Mg3SnSi2O8 (C2/m)

The starting structure is that of Mg2SiO4 (P-3m1), with 1/4 of the Mg replaced by Sn in one ordered arrangement.

How was it computed?
We optimised the atoms and lattice with plane-wave HSE06 in VASP, keeping the symmetry. For comparison we relaxed it with r2SCAN (VASP) and the machine-learned potential SevenNet-l3i5.

Computing times, on virtual CPUs of a shared Intel Xeon server
Method | k-points | One run
HSE06 (VASP) | 2×2×3 | 5.9 min on 2 CPUs
r2SCAN (VASP) | 5×5×6 | 4.6 min on 4 CPUs
SCAN (VASP) | 5×5×6 | 13 min on 2 CPUs
Hartree-Fock (VASP) | 3×3×3 | 5.1 min on 16 CPUs
SevenNet-l3i5 | n/a | under 1 s on 1 CPU
One run is the wall time to compute the 14-atom cell from scratch, at fixed geometry with those k-points, plus any analysis of its bands, orbitals and charges, which differs between methods. Semilocal runs correct the energies, forces and stresses of HSE06 (VASP) for a coarse k-mesh, and a single run's time leaves them out.

Optical values are for the mean permittivity over polarisations, from direct transitions, broadened by 0.1 eV or more, and lack excitons, local fields and phonons. They have a k-mesh of their own, which can leave them a few per cent off. For HSE06 they come from its own bands, often on a coarser mesh. The onset of absorption is not the band gap. In tests on known crystals, it was typically 23% too low in PBEsol and 8% too low in r2SCAN, but 9% too high with the hybrid HSE06. The HSE06 k-mesh is coarse, which can put its gap about 0.1 eV off.

Where are the atoms?
The crystal is monoclinic (C2/m). Its primitive cell in POSCAR format:
Mg3SnSi2O8
1.0
5.882 -2.9127 -0.2518
5.882 2.9127 -0.2518
-0.2334 0 4.9467
O Mg Si Sn
8 3 2 1
Direct
0.3179 0.3179 0.2574
0.8329 0.3758 0.1781
0.6821 0.6821 0.7426
0.7926 0.7926 0.2561
0.3758 0.8329 0.1781
0.1671 0.6242 0.8219
0.2074 0.2074 0.7439
0.6242 0.1671 0.8219
0 0.5 0.5
0 0 0
0.5 0 0.5
0.3294 0.3294 0.9331
0.6706 0.6706 0.0669
0.5 0.5 0.5

What is known of its stability?
At 0 K, SevenNet-l3i5 finds a vibration that is very soft or unstable.

What does the calculation predict?
Property | HSE06 | r2SCAN | SevenNet-l3i5
Band gap (eV) | 3.21 | 2.50 | n/a
Formation energy (eV/atom) | −2.502 | −2.639 | −2.396
Volume per atom (Å³) | 12.08 | 11.99 | 12.51
Onset of strong absorption (10 per μm), in eV | 3.56 | n/a | n/a

In HSE06 the gap is indirect. Hartree-Fock typically makes a semiconductor's gap 5.9 eV too wide. Hartree-Fock in the program VASP disagrees on the band gap, giving 9.11 eV. PBEsol in the program GPAW disagrees on the onset of strong absorption (10 per μm), giving 2.64 eV.